Computed properties of Pd3Au3Ga2 (P-62m)

The starting structure is a calculated one from the Alexandria database (agm005578760).

Method
r2SCAN: meta-GGA DFT (our DFT code), gave the structure
PBEsol: plane-wave DFT (our DFT code), relaxed for itself
PET-MAD-S 1.6: machine-learned potential, relaxed for itself

Computing times, on virtual CPUs of a shared AMD EPYC server
Method | k-points | One run
r2SCAN (our DFT code) | 6×6×13 | 1.8 min on 1 CPU
r2SCAN (VASP) | 6×6×13 | not given
PBEsol (our DFT code) | 6×6×13 | 69 s on 1 CPU
HSE06 (our DFT code) | 6×6×12 | 2.7 min on 8 CPUs
PET-MAD-S 1.6 | n/a | under 1 s on 1 CPU
One run is the wall time to compute the 8-atom cell from scratch, at fixed geometry with those k-points, plus any analysis of its bands, orbitals and charges, which differs between methods.

The density of states is a broadened average over interpolated bands, and can be 20% or more from the value at the Fermi level itself.

Structure
The crystal is hexagonal (P-62m). Its primitive cell in POSCAR format:
Pd3Au3Ga2
1.0
7.042 0 0
-3.521 6.0985 0
0 0 2.9464
Ga Pd Au
2 3 3
Direct
0.6667 0.3333 0.5
0.3333 0.6667 0.5
0 0.5982 0
0.5982 0 0
0.4018 0.4018 0
0 0.2356 0.5
0.2356 0 0.5
0.7644 0.7644 0.5

Stability
At 0 K, PBEsol finds no imaginary vibration at the zone centre.

Properties
Property | r2SCAN | PBEsol | PET-MAD-S 1.6
Formation energy (eV/atom) | −0.372 | −0.381 | −0.379
Volume per atom (Å³) | 15.82 | 15.46 | 15.82
Bulk modulus (GPa) | n/a | 170 | 132
Density of states at E_F (states/eV per atom) | 0.43 | 0.42 | n/a
Highest phonon at Γ (cm⁻¹) | n/a | 209 | 194

It has no band gap in r2SCAN. It has none in HSE06 either.